Relaxed structures: Ga2S3

In Ga2S3, every S atom was replaced by Se or Te. Each began in the structure of Ga2S3, and the atoms and the lattice relaxed within its symmetry.

Ga2Se3 (Cc), relaxed in r2SCAN (VASP):
{"group": "Cc", "cell": {"a": 11.775, "b": 6.762, "c": 7.398, "beta": 120.68}, "sites": [["Ga", "4a", 0.1599, 0.4034, 0.4894], ["Ga", "4a", 0.4996, 0.435, 0.4984], ["Se", "4a", 0.0249, 0.4158, 0.1048], ["Se", "4a", 0.2058, 0.088, 0.6388], ["Se", "4a", 0.3619, 0.4012, 0.1137]]}

Ga2Se3 (Cc), relaxed in PBEsol (VASP):
{"group": "Cc", "cell": {"a": 11.607, "b": 6.681, "c": 7.334, "beta": 120.66}, "sites": [["Ga", "4a", 0.1603, 0.4055, 0.4902], ["Ga", "4a", 0.4999, 0.4352, 0.4979], ["Se", "4a", 0.0196, 0.419, 0.1035], ["Se", "4a", 0.2111, 0.0863, 0.6429], ["Se", "4a", 0.3613, 0.3897, 0.1106]]}

Ga2Te3 (Cc), relaxed in r2SCAN (VASP):
{"group": "Cc", "cell": {"a": 12.747, "b": 7.32, "c": 8.01, "beta": 120.37}, "sites": [["Ga", "4a", 0.1609, 0.4069, 0.4888], ["Ga", "4a", 0.4986, 0.437, 0.4965], ["Te", "4a", 0.0231, 0.4156, 0.104], ["Te", "4a", 0.2077, 0.0898, 0.6437], ["Te", "4a", 0.3618, 0.3934, 0.1121]]}

Ga2Te3 (Cc), relaxed in PBEsol (VASP):
{"group": "Cc", "cell": {"a": 12.484, "b": 7.187, "c": 7.912, "beta": 120.34}, "sites": [["Ga", "4a", 0.1613, 0.4099, 0.4904], ["Ga", "4a", 0.4984, 0.4376, 0.494], ["Te", "4a", 0.0168, 0.4188, 0.1034], ["Te", "4a", 0.2146, 0.0876, 0.6499], ["Te", "4a", 0.3609, 0.3784, 0.1076]]}

Ga2Se3 (Cc), held on the lattice of Ga2S3, relaxed in r2SCAN (VASP) (doubtful: two programs disagree under PBEsol):
{"group": "Cc", "cell": {"a": 11.233, "b": 6.449, "c": 7.057, "beta": 121.07}, "sites": [["Ga", "4a", 0.0002, 0.0693, 0.9983], ["Ga", "4a", 0.161, 0.4038, 0.4956], ["Se", "4a", 0.0135, 0.4266, 0.1043], ["Se", "4a", 0.2178, 0.0752, 0.6425], ["Se", "4a", 0.3596, 0.381, 0.1045]]}

Ga2Se3 (Cc), held on the lattice of Ga2S3, relaxed in PBEsol (VASP) (doubtful: two programs disagree under PBEsol):
{"group": "Cc", "cell": {"a": 11.1, "b": 6.382, "c": 6.996, "beta": 121.01}, "sites": [["Ga", "4a", 0.1619, 0.4063, 0.4973], ["Ga", "4a", 0.5, 0.4323, 0.4967], ["Se", "4a", 0.0089, 0.4282, 0.1036], ["Se", "4a", 0.2226, 0.0739, 0.6469], ["Se", "4a", 0.3587, 0.3691, 0.1007]]}

Ga2Se3 (Cc), held on the lattice of Ga2S3, relaxed in LDA (GPAW):
{"group": "Cc", "cell": {"a": 10.962, "b": 6.317, "c": 6.965, "beta": 121.03}, "sites": [["Ga", "4a", 0.1618, 0.4073, 0.4979], ["Ga", "4a", 0.4995, 0.432, 0.495], ["Se", "4a", 0.007, 0.4292, 0.104], ["Se", "4a", 0.2251, 0.0727, 0.649], ["Se", "4a", 0.3587, 0.3645, 0.0993]]}
